Cd3Zn2S4Se (R3m)

The starting structure is that of CdS (F-43m), with 1/5 of the S replaced by Se and 2/5 of the Cd replaced by Zn in one ordered arrangement.

Method
PBE: plane-wave DFT (VASP), gave the structure
PET-OMat-S: machine-learned potential, relaxed for itself
r2SCAN: meta-GGA DFT (VASP), at the PBE geometry

Computing times, on virtual CPUs of a shared server
Method | k-points | One run
PBE (VASP) | 7×7×7 | 2.6 min on 6 CPUs
r2SCAN (VASP) | 7×7×7 | 11 min on 16 CPUs
PET-OMat-S | n/a | under 1 s on 1 CPU
One run is the wall time to compute the 10-atom cell from scratch, at fixed geometry with those k-points, plus any analysis of its bands, orbitals and charges, which differs between methods.

The formation energy's elemental references include the S8 molecule.

Structure
The crystal is trigonal (R3m). Its primitive cell in extended XYZ format, in Å:
10
Lattice="4.0797 -0.0001 0 2.04 -3.5331 0 0.0001 2.3553 -16.8938" pbc="T T T"
S 2.04 -1.178 -14.258
S 2.04 1.177 -10.739
S 4.08 0 -7.692
S 4.08 -2.355 -0.87
Zn 4.08 0 -10.049
Zn 2.04 -1.178 -7.017
Se 2.04 -1.178 -4.546
Cd 2.04 -1.178 -16.81
Cd 2.04 1.177 -13.301
Cd 4.08 -2.356 -3.412

Properties
Property | Method and value
Band gap (eV) | PBE gives 0.63, r2SCAN gives 1.06
Formation energy (eV/atom) | PBE gives −0.651, PET-OMat-S gives −0.663
Volume per atom (Å³) | PBE gives 24.35, PET-OMat-S gives 24.40
Bulk modulus (GPa) | PET-OMat-S gives 55
Harmonic-mean electron mass (m_e) | PBE gives 0.112, r2SCAN gives 0.146
Harmonic-mean hole mass (m_e) | PBE gives 0.36, r2SCAN gives 0.45
Shear modulus (GPa) | PET-OMat-S gives 21

In PBE the gap is direct; the valence edge is mainly Se p; the conduction edge is mainly S s, Cd s and Zn s. The force field Stillinger-Weber disagrees on the shear modulus, giving 38 GPa.

Stability
At 0 K, local-orbital revPBE+D3(BJ) in the program CP2K finds no imaginary vibration at the zone centre.